Relaxed structures: BaSr2Ca3

Films of BaSr2Ca3 with (110) faces were cut to different thicknesses. Each has the bulk's composition, and bare surfaces. The in-plane lattice was held at the bulk's, and all atoms relaxed.

The (110) surface of BaSr2Ca3 (P4/mmm), 6.5 Å film, relaxed in r2SCAN (doubtful: the cells may differ in a second way, such as a distortion that only some of them made, so their differences needn't come from the stated change):
12
Lattice="13.5619 0 0 0 6.7273 0 0 0 16.2412" pbc="T T F"
Sr 4.634 3.364 5.803
Sr 8.928 3.364 5.803
Ba 0 3.364 6.221
Ca 2.666 0 7.051
Ca 6.781 0 7.095
Ca 10.895 0 7.051
Ca 6.781 3.364 9.146
Ca 2.666 3.364 9.191
Ca 10.895 3.364 9.191
Ba 0 0 10.02
Sr 4.634 0 10.438
Sr 8.928 0 10.438

The (110) surface of BaSr2Ca3 (P4/mmm), 6.5 Å film, relaxed in PBEsol (doubtful: the cells may differ in a second way, such as a distortion that only some of them made, so their differences needn't come from the stated change):
12
Lattice="13.3905 0 0 0 6.4838 0 0 0 16.2412" pbc="T T F"
Sr 4.589 3.242 5.837
Sr 8.802 3.242 5.837
Ba 0 3.242 6.319
Ca 2.665 0 7.064
Ca 6.695 0 7.125
Ca 10.726 0 7.064
Ca 6.695 3.242 9.117
Ca 2.665 3.242 9.178
Ca 10.726 3.242 9.178
Ba 0 0 9.922
Sr 4.589 0 10.404
Sr 8.802 0 10.404

The (110) surface of BaSr2Ca3 (P4/mmm), 6.5 Å film, relaxed in r2SCAN+SOC (doubtful: the cells may differ in a second way, such as a distortion that only some of them made, so their differences needn't come from the stated change):
12
Lattice="13.5807 0 0 0 6.7225 0 0 0 16.2412" pbc="T T F"
Sr 4.644 3.361 5.796
Sr 8.937 3.361 5.796
Ba 0 3.361 6.229
Ca 2.681 0 7.051
Ca 6.79 0 7.097
Ca 10.9 0 7.051
Ca 6.79 3.361 9.145
Ca 2.681 3.361 9.19
Ca 10.9 3.361 9.19
Ba 0 0 10.013
Sr 4.644 0 10.445
Sr 8.937 0 10.445

The (110) surface of BaSr2Ca3 (P4/mmm), 9.7 Å film, relaxed in r2SCAN (doubtful: the cells may differ in a second way, such as a distortion that only some of them made, so their differences needn't come from the stated change):
18
Lattice="13.5619 0 0 0 6.7273 0 0 0 19.4825" pbc="T T F"
Ba 0 3.364 6.305
Ca 2.34 0 6.591
Ca 6.781 0 6.595
Ca 11.222 0 6.591
Sr 4.546 3.364 6.57
Sr 9.016 3.364 6.57
Ba 0 0 9.741
Sr 4.548 0 9.741
Sr 9.014 0 9.741
Ca 2.257 3.364 9.741
Ca 6.781 3.364 9.741
Ca 11.305 3.364 9.741
Ca 2.34 0 12.891
Ca 6.781 0 12.887
Ca 11.222 0 12.891
Sr 4.546 3.364 12.913
Sr 9.016 3.364 12.913
Ba 0 3.364 13.178

The (110) surface of BaSr2Ca3 (P4/mmm), 9.7 Å film, relaxed in PBEsol (doubtful: the cells may differ in a second way, such as a distortion that only some of them made, so their differences needn't come from the stated change):
18
Lattice="13.3905 0 0 0 6.4838 0 0 0 19.4825" pbc="T T F"
Ba 0 3.242 6.422
Sr 4.481 3.242 6.64
Sr 8.909 3.242 6.64
Ca 2.293 0 6.669
Ca 6.695 0 6.693
Ca 11.098 0 6.669
Ba 0 0 9.741
Sr 4.472 0 9.741
Sr 8.918 0 9.741
Ca 2.219 3.242 9.741
Ca 6.695 3.242 9.741
Ca 11.172 3.242 9.741
Ca 2.293 0 12.814
Ca 6.695 0 12.79
Ca 11.098 0 12.814
Sr 4.481 3.242 12.843
Sr 8.909 3.242 12.843
Ba 0 3.242 13.06

The (110) surface of BaSr2Ca3 (P4/mmm), 9.7 Å film, relaxed in r2SCAN+SOC (doubtful: the cells may differ in a second way, such as a distortion that only some of them made, so their differences needn't come from the stated change):
18
Lattice="13.5807 0 0 0 6.7225 0 0 0 19.4825" pbc="T T F"
Ba 0 3.361 6.306
Ca 2.346 0 6.589
Ca 6.79 0 6.593
Ca 11.235 0 6.589
Sr 4.553 3.361 6.566
Sr 9.028 3.361 6.566
Ba 0 0 9.741
Sr 4.554 0 9.741
Sr 9.027 0 9.741
Ca 2.263 3.361 9.741
Ca 6.79 3.361 9.741
Ca 11.317 3.361 9.741
Ca 2.346 0 12.894
Ca 6.79 0 12.89
Ca 11.235 0 12.894
Sr 4.553 3.361 12.916
Sr 9.028 3.361 12.916
Ba 0 3.361 13.177

The (110) surface of BaSr2Ca3 (P4/mmm), 13.0 Å film, relaxed in r2SCAN (doubtful: the cells may differ in a second way, such as a distortion that only some of them made, so their differences needn't come from the stated change):
24
Lattice="13.5619 0 0 0 6.7273 0 0 0 22.7237" pbc="T T F"
Sr 4.585 3.364 5.763
Sr 8.977 3.364 5.763
Ba 0 3.364 5.94
Ca 6.781 0 6.737
Ca 2.513 0 6.773
Ca 11.049 0 6.773
Ca 6.781 3.364 9.057
Ca 2.469 3.364 9.158
Ca 11.093 3.364 9.158
Ba 0 0 9.978
Sr 4.624 0 10.093
Sr 8.938 0 10.093
Sr 4.624 3.364 12.63
Sr 8.938 3.364 12.63
Ba 0 3.364 12.745
Ca 2.469 0 13.566
Ca 11.093 0 13.566
Ca 6.781 0 13.667
Ca 2.513 3.364 15.951
Ca 6.781 3.364 15.987
Ca 11.049 3.364 15.951
Ba 0 0 16.783
Sr 4.585 0 16.96
Sr 8.977 0 16.96

The (110) surface of BaSr2Ca3 (P4/mmm), 13.0 Å film, relaxed in PBEsol (doubtful: the cells may differ in a second way, such as a distortion that only some of them made, so their differences needn't come from the stated change):
24
Lattice="13.3905 0 0 0 6.4838 0 0 0 22.7237" pbc="T T F"
Sr 4.516 3.242 6.094
Sr 8.875 3.242 6.094
Ba 0 3.242 6.176
Ca 2.409 0 6.88
Ca 6.695 0 6.865
Ca 10.982 0 6.88
Ca 6.695 3.242 9.27
Ca 2.363 3.242 9.352
Ca 11.027 3.242 9.352
Ba 0 0 9.967
Sr 4.538 0 10.059
Sr 8.852 0 10.059
Sr 4.538 3.242 12.665
Sr 8.852 3.242 12.665
Ba 0 3.242 12.757
Ca 2.363 0 13.372
Ca 11.027 0 13.372
Ca 6.695 0 13.453
Ca 2.409 3.242 15.843
Ca 10.982 3.242 15.843
Ca 6.695 3.242 15.859
Ba 0 0 16.548
Sr 4.516 0 16.63
Sr 8.875 0 16.63

The (110) surface of BaSr2Ca3 (P4/mmm), 13.0 Å film, relaxed in r2SCAN+SOC (doubtful: the cells may differ in a second way, such as a distortion that only some of them made, so their differences needn't come from the stated change):
24
Lattice="13.5807 0 0 0 6.7225 0 0 0 22.7237" pbc="T T F"
Sr 4.592 3.361 5.768
Sr 8.988 3.361 5.768
Ba 0 3.361 5.949
Ca 6.79 0 6.732
Ca 2.52 0 6.771
Ca 11.061 0 6.771
Ca 6.79 3.361 9.061
Ca 2.476 3.361 9.163
Ca 11.104 3.361 9.163
Ba 0 0 9.972
Sr 4.634 0 10.09
Sr 8.947 0 10.09
Sr 4.634 3.361 12.633
Sr 8.947 3.361 12.633
Ba 0 3.361 12.751
Ca 2.476 0 13.56
Ca 11.104 0 13.56
Ca 6.79 0 13.663
Ca 2.52 3.361 15.953
Ca 6.79 3.361 15.992
Ca 11.061 3.361 15.953
Ba 0 0 16.774
Sr 4.592 0 16.956
Sr 8.988 0 16.956
